Relaxed structures: WAs2

In WAs2, one W atom in 12 was replaced by Y, Re or Ir. All runs used one cell of 36 atoms, in which the atoms and the lattice relaxed.

WAs2 (C2/m), relaxed in HISS (our DFT code):
{"group": "C2/m", "cell": {"a": 8.976, "b": 3.296, "c": 7.706, "beta": 119.76}, "sites": [["As", "4i", 0.0956, 0.5, 0.8918], ["As", "4i", 0.1427, 0, 0.5286], ["W", "4i", 0.1543, 0, 0.2032]]}

WAs2 (C2/m), relaxed in rev-vdW-DF2 (CP2K):
{"group": "C2/m", "cell": {"a": 9.217, "b": 3.363, "c": 7.726, "beta": 119.26}, "sites": [["As", "4i", 0.0967, 0.5, 0.8902], ["As", "4i", 0.1465, 0, 0.5342], ["W", "4i", 0.1505, 0, 0.1992]]}

Y substituting for W in WAs2 (C2/m), 1 in 12, relaxed in r2SCAN (our DFT code):
36
Lattice="0.7687 5.073 6.7511 0.7687 -5.073 6.7511 9.1764 0 0.0186" pbc="T T T"
As 3.441 0 0.736
Y 0.72 0 1.346
As 1.498 -1.786 3.235
As 6.035 0 3.17
As 1.498 1.786 3.235
As 3.895 -1.726 3.596
As 3.895 1.726 3.596
As 8.406 0 3.692
W 4.746 -3.365 5.407
W 9.279 -1.706 5.421
W 4.675 0 5.386
W 9.279 1.706 5.421
W 4.746 3.365 5.407
As 2.07 -3.289 5.99
As 6.619 -1.676 6.044
As 2.024 0 6.011
As 6.619 1.676 6.044
As 2.07 3.289 5.99
As 8.607 -3.29 7.402
As 8.607 3.29 7.402
As 4.065 -1.674 7.474
As 8.65 0 7.505
As 4.065 1.674 7.474
W 6.013 -3.316 8.096
W 1.411 -1.637 8.114
W 5.978 0 8.121
W 1.411 1.637 8.114
W 6.013 3.316 8.096
As 6.828 -1.685 9.927
As 2.245 0 9.938
As 6.828 1.685 9.927
As 9.253 -1.685 10.363
As 4.671 0 10.377
As 9.253 1.685 10.363
W 10.008 0 12.158
As 7.426 0 12.796

Y substituting for W in WAs2 (C2/m), 1 in 12, relaxed in PBEsol (our DFT code):
36
Lattice="0.7847 4.9884 6.7356 0.7847 -4.9884 6.7356 9.1542 0 0.0429" pbc="T T T"
As 3.409 0 0.756
Y 0.71 0 1.333
As 1.496 -1.748 3.23
As 6.034 0 3.183
As 1.496 1.748 3.23
As 3.896 -1.695 3.597
As 3.896 1.695 3.597
As 8.416 0 3.703
W 4.747 -3.32 5.409
W 9.275 -1.682 5.442
W 4.68 0 5.389
W 9.275 1.682 5.442
W 4.747 3.32 5.409
As 2.098 -3.245 5.96
As 6.633 -1.65 6.031
As 2.054 0 5.989
As 6.633 1.65 6.031
As 2.098 3.245 5.96
As 8.592 -3.246 7.428
As 8.592 3.246 7.428
As 4.062 -1.654 7.481
As 8.626 0 7.515
As 4.062 1.654 7.481
W 6.021 -3.273 8.093
W 1.423 -1.612 8.089
W 5.984 0 8.107
W 1.423 1.612 8.089
W 6.021 3.273 8.093
As 6.838 -1.656 9.917
As 2.265 0 9.917
As 6.838 1.656 9.917
As 9.257 -1.657 10.362
As 4.686 0 10.353
As 9.257 1.657 10.362
W 10.031 0 12.159
As 7.457 0 12.774

Y substituting for W in WAs2 (C2/m), 1 in 12, relaxed in HSE06 (our DFT code):
36
Lattice="0.7456 5.0075 6.7443 0.7456 -5.0075 6.7443 9.1269 0 -0.0071" pbc="T T T"
As 3.416 0 0.736
Y 0.719 0 1.334
As 1.485 -1.747 3.239
As 6.002 0 3.169
As 1.485 1.747 3.239
As 3.86 -1.704 3.574
As 8.356 0 3.635
As 3.86 1.704 3.574
W 4.708 -3.336 5.38
W 9.21 -1.681 5.382
W 4.635 0 5.365
W 9.21 1.681 5.382
W 4.708 3.336 5.38
As 2.047 -3.238 5.972
As 6.565 -1.654 6.006
As 2 0 5.999
As 6.565 1.654 6.006
As 2.047 3.238 5.972
As 8.532 -3.242 7.37
As 8.532 3.242 7.37
As 4.023 -1.649 7.48
As 8.576 0 7.483
As 4.023 1.649 7.48
W 5.962 -3.284 8.087
W 1.383 -1.625 8.111
W 5.922 0 8.119
W 1.383 1.625 8.111
W 5.962 3.284 8.087
As 6.773 -1.661 9.916
As 2.203 0 9.938
As 6.773 1.661 9.916
As 9.167 -1.665 10.319
As 4.604 0 10.339
As 9.167 1.665 10.319
W 9.913 0 12.133
As 7.351 0 12.745

Re substituting for W in WAs2 (C2/m), 1 in 12, relaxed in r2SCAN (our DFT code):
36
Lattice="0.7398 5.0215 6.7141 0.7398 -5.0215 6.7141 9.0615 0 -0.0081" pbc="T T T"
As 3.232 0 0.698
Re 0.603 0 1.403
As 1.438 -1.668 3.13
As 5.967 0 3.136
As 1.438 1.668 3.13
As 3.828 -1.667 3.565
As 8.352 0 3.56
As 3.828 1.667 3.565
W 9.188 -1.656 5.341
W 9.188 1.656 5.341
W 4.646 -3.347 5.355
W 4.657 0 5.357
W 4.646 3.347 5.355
As 2.017 -3.332 5.974
As 6.557 -1.677 5.992
As 2.03 0 5.989
As 6.557 1.677 5.992
As 2.017 3.332 5.974
As 8.532 -3.348 7.424
As 3.991 -1.673 7.435
As 8.521 0 7.42
As 3.991 1.673 7.435
As 8.532 3.348 7.424
W 5.888 -3.35 8.058
W 1.36 -1.67 8.067
W 5.89 0 8.064
W 1.36 1.67 8.067
W 5.888 3.35 8.058
As 6.712 -1.672 9.855
As 2.176 0 9.863
As 6.712 1.672 9.855
As 9.103 -1.671 10.284
As 4.572 0 10.279
As 9.103 1.671 10.284
W 9.935 0 12.107
As 7.284 0 12.724

Re substituting for W in WAs2 (C2/m), 1 in 12, relaxed in PBEsol (our DFT code):
36
Lattice="0.7607 4.9558 6.6929 0.7607 -4.9558 6.6929 9.0426 0 0.0223" pbc="T T T"
As 3.212 0 0.722
Re 0.608 0 1.385
As 1.444 -1.649 3.121
As 5.966 0 3.14
As 1.444 1.649 3.121
As 3.834 -1.646 3.57
As 8.351 0 3.578
As 3.834 1.646 3.57
W 4.655 -3.303 5.361
W 9.187 -1.636 5.36
W 4.667 0 5.361
W 9.187 1.636 5.36
W 4.655 3.303 5.361
As 2.049 -3.291 5.949
As 2.049 3.291 5.949
As 6.579 -1.655 5.981
As 2.061 0 5.962
As 6.579 1.655 5.981
As 8.523 -3.303 7.44
As 3.992 -1.651 7.434
As 8.511 0 7.436
As 3.992 1.651 7.434
As 8.523 3.303 7.44
W 5.902 -3.306 8.043
W 1.382 -1.646 8.035
W 5.904 0 8.048
W 1.382 1.646 8.035
W 5.902 3.306 8.043
As 6.729 -1.651 9.839
As 2.204 0 9.832
As 6.729 1.651 9.839
As 9.119 -1.648 10.282
As 4.598 0 10.263
As 9.119 1.648 10.282
W 9.954 0 12.1
As 7.327 0 12.688

Re substituting for W in WAs2 (C2/m), 1 in 12, relaxed in HSE06 (our DFT code):
36
Lattice="0.7029 4.9519 6.716 0.7029 -4.9519 6.716 9.0068 0 -0.0518" pbc="T T T"
As 3.202 0 0.693
Re 0.595 0 1.424
As 5.924 0 3.129
As 1.426 -1.64 3.151
As 1.426 1.64 3.151
As 3.786 -1.645 3.532
As 8.277 0 3.51
As 3.786 1.645 3.532
W 4.587 -3.305 5.324
W 9.103 -1.644 5.292
W 4.602 0 5.332
W 9.103 1.644 5.292
W 4.587 3.305 5.324
As 1.983 -3.279 5.951
As 6.491 -1.656 5.956
As 1.991 0 5.975
As 6.491 1.656 5.956
As 1.983 3.279 5.951
As 8.437 -3.309 7.394
As 3.927 -1.652 7.434
As 8.44 0 7.397
As 3.927 1.652 7.434
As 8.437 3.309 7.394
W 5.82 -3.303 8.045
W 5.82 3.303 8.045
W 1.32 -1.676 8.076
W 5.813 0 8.056
W 1.32 1.676 8.076
As 6.631 -1.646 9.847
As 6.631 1.646 9.847
As 2.113 0 9.868
As 8.992 -1.653 10.23
As 4.479 0 10.244
As 8.992 1.653 10.23
W 9.807 0 12.061
As 7.18 0 12.691

Ir substituting for W in WAs2 (C2/m), 1 in 12, relaxed in r2SCAN (our DFT code):
36
Lattice="0.7322 5.1413 6.6342 0.7322 -5.1413 6.6342 9.0547 0 -0.0178" pbc="T T T"
As 3.303 0 0.629
Ir 0.467 0 1.515
As 1.383 -1.733 3.012
As 5.898 0 2.966
As 1.383 1.733 3.012
As 3.79 -1.716 3.475
As 8.245 0 3.539
As 3.79 1.716 3.475
W 4.632 0 5.246
W 4.631 -3.292 5.311
W 9.169 -1.653 5.252
W 9.169 1.653 5.252
W 4.631 3.292 5.311
As 2.013 -3.322 5.901
As 6.555 -1.664 5.899
As 2.023 0 5.862
As 6.555 1.664 5.899
As 2.013 3.322 5.901
As 8.549 -3.337 7.299
As 3.981 -1.64 7.346
As 8.489 0 7.32
As 3.981 1.64 7.346
As 8.549 3.337 7.299
W 5.907 -3.296 7.913
W 5.907 3.296 7.913
W 1.367 -1.571 7.971
W 5.9 0 7.978
W 1.367 1.571 7.971
As 6.716 -1.721 9.759
As 2.237 0 9.825
As 6.716 1.721 9.759
As 9.112 -1.666 10.199
As 9.112 1.666 10.199
As 4.628 0 10.268
W 9.945 0 12.052
As 7.23 0 12.635

Ir substituting for W in WAs2 (C2/m), 1 in 12, relaxed in PBEsol (our DFT code):
36
Lattice="0.7563 4.9991 6.67 0.7563 -4.9991 6.67 9.0445 0 0.0161" pbc="T T T"
As 3.233 0 0.688
Ir 0.524 0 1.499
As 1.415 -1.701 3.067
As 5.939 0 3.093
As 1.415 1.701 3.067
As 3.815 -1.663 3.537
As 3.815 1.663 3.537
As 8.297 0 3.598
W 4.657 -3.303 5.342
W 9.187 -1.634 5.322
W 4.666 0 5.314
W 9.187 1.634 5.322
W 4.657 3.303 5.342
As 2.05 -3.264 5.918
As 6.577 -1.665 5.948
As 2.065 0 5.903
As 6.577 1.665 5.948
As 2.05 3.264 5.918
As 8.542 -3.269 7.384
As 3.993 -1.642 7.411
As 8.485 0 7.389
As 3.993 1.642 7.411
As 8.542 3.269 7.384
W 5.908 -3.302 7.992
W 1.386 -1.556 8.006
W 5.903 0 8.017
W 1.386 1.556 8.006
W 5.908 3.302 7.992
As 6.731 -1.666 9.807
As 6.731 1.666 9.807
As 2.236 0 9.859
As 4.622 0 10.244
As 9.125 -1.625 10.265
As 9.125 1.625 10.265
W 9.968 0 12.129
As 7.32 0 12.675

Ir substituting for W in WAs2 (C2/m), 1 in 12, relaxed in HSE06 (our DFT code):
36
Lattice="0.7198 5.0932 6.6161 0.7198 -5.0932 6.6161 8.9988 0 -0.0286" pbc="T T T"
As 3.262 0 0.632
Ir 0.491 0 1.517
As 5.864 0 2.948
As 1.378 -1.719 3.016
As 1.378 1.719 3.016
As 3.76 -1.701 3.451
As 8.192 0 3.508
As 3.76 1.701 3.451
W 9.104 -1.646 5.222
W 4.598 0 5.219
W 9.104 1.646 5.222
W 4.59 -3.252 5.292
W 4.59 3.252 5.292
As 2.002 0 5.832
As 2.002 -3.283 5.872
As 6.513 -1.643 5.865
As 6.513 1.643 5.865
As 2.002 3.283 5.872
As 8.483 -3.304 7.275
As 3.941 -1.617 7.334
As 8.426 0 7.305
As 3.941 1.617 7.334
As 8.483 3.304 7.275
W 5.861 -3.26 7.886
W 5.861 3.26 7.886
W 1.349 -1.563 7.952
W 5.855 0 7.959
W 1.349 1.563 7.952
As 6.664 -1.706 9.735
As 6.664 1.706 9.735
As 2.216 0 9.805
As 9.037 -1.647 10.15
As 4.586 0 10.242
As 9.037 1.647 10.15
W 9.862 0 12.012
As 7.167 0 12.585

Ir substituting for W in WAs2 (C2/m), 1 in 12, relaxed in HISS (our DFT code):
36
Lattice="0.707 5.1028 6.5698 0.707 -5.1028 6.5698 8.946 0 -0.04" pbc="T T T"
As 3.245 0 0.61
Ir 0.5 0 1.52
As 5.826 0 2.906
As 1.368 -1.72 2.99
As 1.368 1.72 2.99
As 3.73 -1.706 3.414
As 3.73 1.706 3.414
As 8.131 0 3.464
W 9.038 -1.643 5.171
W 4.557 0 5.172
W 9.038 1.643 5.171
W 4.548 -3.251 5.257
W 4.548 3.251 5.257
As 1.974 -3.275 5.831
As 6.462 -1.633 5.818
As 1.972 0 5.784
As 6.462 1.633 5.818
As 1.974 3.275 5.831
As 8.434 -3.305 7.209
As 8.376 0 7.249
As 8.434 3.305 7.209
As 3.913 -1.606 7.275
As 3.913 1.606 7.275
W 5.824 -3.256 7.817
W 5.824 3.256 7.817
W 1.336 -1.562 7.896
W 5.816 0 7.904
W 1.336 1.562 7.896
As 6.618 -1.71 9.666
As 2.198 0 9.743
As 6.618 1.71 9.666
As 8.969 -1.65 10.072
As 8.969 1.65 10.072
As 4.546 0 10.18
W 9.785 0 11.924
As 7.104 0 12.505

Ir substituting for W in WAs2 (C2/m), 1 in 12, relaxed in rev-vdW-DF2 (CP2K):
36
Lattice="0.7739 5.1464 6.6701 0.7739 -5.1464 6.6701 9.2004 0 0.0228" pbc="T T T"
As 3.348 0 0.681
Ir 0.455 0 1.482
As 1.417 -1.734 3.024
As 6.004 0 3.005
As 1.417 1.734 3.024
As 3.872 -1.72 3.523
As 3.872 1.72 3.523
As 8.397 0 3.611
W 9.353 -1.653 5.333
W 4.747 0 5.308
W 9.353 1.653 5.333
W 4.746 -3.308 5.373
W 4.746 3.308 5.373
As 2.081 -3.342 5.931
As 6.702 -1.669 5.938
As 2.099 0 5.878
As 6.702 1.669 5.938
As 2.081 3.342 5.931
As 8.701 -3.338 7.394
As 4.067 -1.648 7.418
As 8.646 0 7.413
As 4.067 1.648 7.418
As 8.701 3.338 7.394
W 6.028 -3.305 7.966
W 1.415 -1.572 8.001
W 6.017 0 8.028
W 1.415 1.572 8.001
W 6.028 3.305 7.966
As 6.864 -1.722 9.826
As 6.864 1.722 9.826
As 2.309 0 9.874
As 9.309 -1.667 10.302
As 4.746 0 10.338
As 9.309 1.667 10.302
W 10.166 0 12.158
As 7.423 0 12.7
